Relaxed structures: HfZrTiNi4As3P

Biaxial strain was applied to HfZrTiNi4As3P in the (001) plane. Positive strain is tensile. Indices refer to the conventional cell of the ordered crystal (Pm). The atoms and the rest of the lattice relaxed, so that the only stress is the imposed one.

HfZrTiNi4As3P (Pm), -2% biaxial strain in the (001) plane, relaxed in r2SCAN (VASP):
{"group": "Pm", "cell": {"a": 6.142, "b": 3.634, "c": 7.243, "beta": 91.08}, "sites": [["As", "1a", 0.2455, 0, 0.3239], ["As", "1b", 0.2436, 0.5, 0.8081], ["As", "1b", 0.6895, 0.5, 0.0506], ["Hf", "1a", 0.0009, 0, 0.0008], ["Ni", "1a", 0.0951, 0, 0.635], ["Ni", "1a", 0.6194, 0, 0.2559], ["Ni", "1b", 0.3247, 0.5, 0.1273], ["Ni", "1b", 0.8321, 0.5, 0.7447], ["P", "1a", 0.7215, 0, 0.581], ["Ti", "1b", 0.4525, 0.5, 0.5169], ["Zr", "1b", 0.9326, 0.5, 0.377]]}

HfZrTiNi4As3P (Pm), -2% biaxial strain in the (001) plane, relaxed in PBEsol (GPAW):
{"group": "Pm", "cell": {"a": 6.088, "b": 3.609, "c": 7.232, "beta": 91.26}, "sites": [["As", "1a", 0.2432, 0, 0.3256], ["As", "1b", 0.2496, 0.5, 0.8094], ["As", "1b", 0.6875, 0.5, 0.0488], ["Hf", "1a", 0.0014, 0, 0.0016], ["Ni", "1a", 0.0981, 0, 0.6349], ["Ni", "1a", 0.6176, 0, 0.255], ["Ni", "1b", 0.3241, 0.5, 0.1297], ["Ni", "1b", 0.8328, 0.5, 0.7443], ["P", "1a", 0.721, 0, 0.5803], ["Ti", "1b", 0.4514, 0.5, 0.5155], ["Zr", "1b", 0.9306, 0.5, 0.3761]]}

HfZrTiNi4As3P (Pm), -1% biaxial strain in the (001) plane, relaxed in r2SCAN (VASP):
{"group": "Pm", "cell": {"a": 6.204, "b": 3.671, "c": 7.186, "beta": 91.12}, "sites": [["As", "1a", 0.246, 0, 0.3233], ["As", "1b", 0.2404, 0.5, 0.8077], ["As", "1b", 0.6897, 0.5, 0.0515], ["Hf", "1a", 0.9986, 0, 0.0001], ["Ni", "1a", 0.094, 0, 0.6348], ["Ni", "1a", 0.62, 0, 0.2566], ["Ni", "1b", 0.3253, 0.5, 0.1288], ["Ni", "1b", 0.832, 0.5, 0.7438], ["P", "1a", 0.7221, 0, 0.5802], ["Ti", "1b", 0.4545, 0.5, 0.5168], ["Zr", "1b", 0.9348, 0.5, 0.3776]]}

HfZrTiNi4As3P (Pm), -1% biaxial strain in the (001) plane, relaxed in PBEsol (GPAW):
{"group": "Pm", "cell": {"a": 6.15, "b": 3.646, "c": 7.175, "beta": 91.32}, "sites": [["As", "1a", 0.2438, 0, 0.3251], ["As", "1b", 0.2462, 0.5, 0.8091], ["As", "1b", 0.6876, 0.5, 0.0496], ["Hf", "1a", 0.999, 0, 0.0011], ["Ni", "1a", 0.097, 0, 0.6349], ["Ni", "1a", 0.618, 0, 0.2554], ["Ni", "1b", 0.3247, 0.5, 0.1311], ["Ni", "1b", 0.833, 0.5, 0.7433], ["P", "1a", 0.7218, 0, 0.5795], ["Ti", "1b", 0.4534, 0.5, 0.5155], ["Zr", "1b", 0.9329, 0.5, 0.3766]]}

HfZrTiNi4As3P (Pm), +1% biaxial strain in the (001) plane, relaxed in r2SCAN (VASP):
{"group": "Pm", "cell": {"a": 6.33, "b": 3.746, "c": 7.079, "beta": 91.19}, "sites": [["As", "1a", 0.2471, 0, 0.3217], ["As", "1b", 0.2342, 0.5, 0.8066], ["As", "1b", 0.6905, 0.5, 0.0539], ["Hf", "1a", 0.994, 0, 0.9985], ["Ni", "1a", 0.0914, 0, 0.6344], ["Ni", "1a", 0.6213, 0, 0.2575], ["Ni", "1b", 0.3259, 0.5, 0.1317], ["Ni", "1b", 0.8314, 0.5, 0.7424], ["P", "1a", 0.7236, 0, 0.5789], ["Ti", "1b", 0.4586, 0.5, 0.5166], ["Zr", "1b", 0.9394, 0.5, 0.379]]}

HfZrTiNi4As3P (Pm), +1% biaxial strain in the (001) plane, relaxed in PBEsol (GPAW):
{"group": "Pm", "cell": {"a": 6.274, "b": 3.719, "c": 7.068, "beta": 91.41}, "sites": [["As", "1a", 0.2453, 0, 0.3237], ["As", "1b", 0.2394, 0.5, 0.8082], ["As", "1b", 0.6878, 0.5, 0.0516], ["Hf", "1a", 0.9942, 0, 0.9998], ["Ni", "1a", 0.0946, 0, 0.6347], ["Ni", "1a", 0.619, 0, 0.2558], ["Ni", "1b", 0.3255, 0.5, 0.1339], ["Ni", "1b", 0.8327, 0.5, 0.7419], ["P", "1a", 0.7237, 0, 0.5784], ["Ti", "1b", 0.4576, 0.5, 0.5155], ["Zr", "1b", 0.9375, 0.5, 0.3777]]}

HfZrTiNi4As3P (Pm), +2% biaxial strain in the (001) plane, relaxed in r2SCAN (VASP):
{"group": "Pm", "cell": {"a": 6.392, "b": 3.783, "c": 7.028, "beta": 91.21}, "sites": [["As", "1a", 0.2477, 0, 0.3208], ["As", "1b", 0.231, 0.5, 0.8059], ["As", "1b", 0.6909, 0.5, 0.0551], ["Hf", "1a", 0.9917, 0, 0.9976], ["Ni", "1a", 0.0898, 0, 0.6341], ["Ni", "1a", 0.6221, 0, 0.2578], ["Ni", "1b", 0.3261, 0.5, 0.1331], ["Ni", "1b", 0.831, 0.5, 0.742], ["P", "1a", 0.7246, 0, 0.5786], ["Ti", "1b", 0.4608, 0.5, 0.5164], ["Zr", "1b", 0.9417, 0.5, 0.3798]]}

HfZrTiNi4As3P (Pm), +2% biaxial strain in the (001) plane, relaxed in PBEsol (GPAW):
{"group": "Pm", "cell": {"a": 6.336, "b": 3.756, "c": 7.017, "beta": 91.45}, "sites": [["As", "1a", 0.2461, 0, 0.3229], ["As", "1b", 0.236, 0.5, 0.8074], ["As", "1b", 0.6879, 0.5, 0.0528], ["Hf", "1a", 0.9917, 0, 0.9992], ["Ni", "1a", 0.0933, 0, 0.6345], ["Ni", "1a", 0.6197, 0, 0.2561], ["Ni", "1b", 0.3257, 0.5, 0.1351], ["Ni", "1b", 0.8323, 0.5, 0.7414], ["P", "1a", 0.7248, 0, 0.5781], ["Ti", "1b", 0.4598, 0.5, 0.5154], ["Zr", "1b", 0.9399, 0.5, 0.3784]]}

HfZrTiNi4As3P (Pm), +2% biaxial strain in the (001) plane, other dimensions held, relaxed in r2SCAN (VASP):
{"group": "Pm", "cell": {"a": 6.392, "b": 3.783, "c": 7.132, "beta": 91.18}, "sites": [["As", "1a", 0.2473, 0, 0.321], ["As", "1b", 0.2313, 0.5, 0.8056], ["As", "1b", 0.6924, 0.5, 0.0559], ["Hf", "1a", 0.9939, 0, 0.9979], ["Ni", "1a", 0.0888, 0, 0.6343], ["Ni", "1a", 0.6225, 0, 0.2587], ["Ni", "1b", 0.3257, 0.5, 0.1318], ["Ni", "1b", 0.8315, 0.5, 0.7422], ["P", "1a", 0.7244, 0, 0.5777], ["Ti", "1b", 0.4593, 0.5, 0.5163], ["Zr", "1b", 0.9403, 0.5, 0.3799]]}

HfZrTiNi4As3P (Pm), +2% biaxial strain in the (001) plane, other dimensions held, relaxed in PBEsol (GPAW):
{"group": "Pm", "cell": {"a": 6.336, "b": 3.756, "c": 7.12, "beta": 91.39}, "sites": [["As", "1a", 0.2457, 0, 0.3229], ["As", "1b", 0.2363, 0.5, 0.8072], ["As", "1b", 0.6894, 0.5, 0.0537], ["Hf", "1a", 0.9938, 0, 0.9993], ["Ni", "1a", 0.0925, 0, 0.6343], ["Ni", "1a", 0.62, 0, 0.2571], ["Ni", "1b", 0.3254, 0.5, 0.1339], ["Ni", "1b", 0.8326, 0.5, 0.7417], ["P", "1a", 0.7247, 0, 0.5773], ["Ti", "1b", 0.4582, 0.5, 0.5152], ["Zr", "1b", 0.9386, 0.5, 0.3786]]}
